Crystal record: Cu4LaSb3O4S2Se2 (I4mm)

Cu4LaSb3O4S2Se2 was derived from Cu2Bi2O2SSe (P4mm) by replacing Bi by Sb, then replacing 25% of the Sb by La in an ordered pattern.

We optimised the atoms and lattice with plane-wave HSE06 in VASP, keeping the symmetry. For comparison we relaxed it with r2SCAN (VASP).

Computing times, on virtual CPUs of a shared Intel Xeon server
Method | k-points | One run
HSE06 (VASP) | 3×3×3 | not given
r2SCAN (VASP) | 5×5×5 | not given
TASK (GPAW) | 5×5×5 | 33 min on 6 CPUs
B3PW91 (VASP) | 3×3×3 | not given
One run is the wall time to compute the 16-atom cell from scratch, at fixed geometry with those k-points, plus any analysis of its bands, orbitals and charges, which differs between methods. Semilocal runs correct the energies, forces and stresses of HSE06 (VASP) for a coarse k-mesh, and a single run's time leaves them out.

Spin-orbit coupling is left out of the properties listed below, though the crystal holds Sb. The formation energy's elemental references include the S8 molecule. The HSE06 k-mesh is coarse, which can put its gap about 0.1 eV off.

Band gap (eV): HSE06 gives 1.01, r2SCAN gives 0.47
Formation energy (eV/atom): HSE06 gives −1.061, r2SCAN gives −1.108
Volume per atom (Å³): HSE06 gives 16.17, r2SCAN gives 16.22
Harmonic-mean electron mass (m_e): r2SCAN gives 0.212

In HSE06 the gap is indirect. The hybrid B3PW91 in the program VASP disagrees on the band gap, giving 1.39 eV. LDA in the program GPAW disagrees on the band gap, giving 0.20 eV.

At 0 K, the machine-learned potential SevenNet-l3i5+D3(BJ) finds it unstable against strain. Its HSE06 energy of mixing from Cu2Sb2O2SSe and Cu2La2O2SSe in the P4mm structure is −30 meV/atom.

The crystal is tetragonal (I4mm). Its primitive cell in extended XYZ format, in Å:
16
Lattice="-3.8316 3.8316 0 -3.8316 -3.8316 0 3.8316 0 8.8087" pbc="T T T"
O -5.688 0 1.308
O -1.975 0 1.308
O -3.832 -1.857 1.308
O -3.832 1.857 1.308
S -1.916 -1.916 7.21
S -1.916 1.916 7.21
Cu 1.882 0 5.78
Cu -1.882 0 5.78
Cu 0 1.882 5.78
Cu 0 -1.882 5.78
Se 0 0 4.1
Se -3.832 0 4.192
La -3.832 0 8.593
Sb -3.832 0 0.254
Sb -1.916 -1.916 2.485
Sb -1.916 1.916 2.485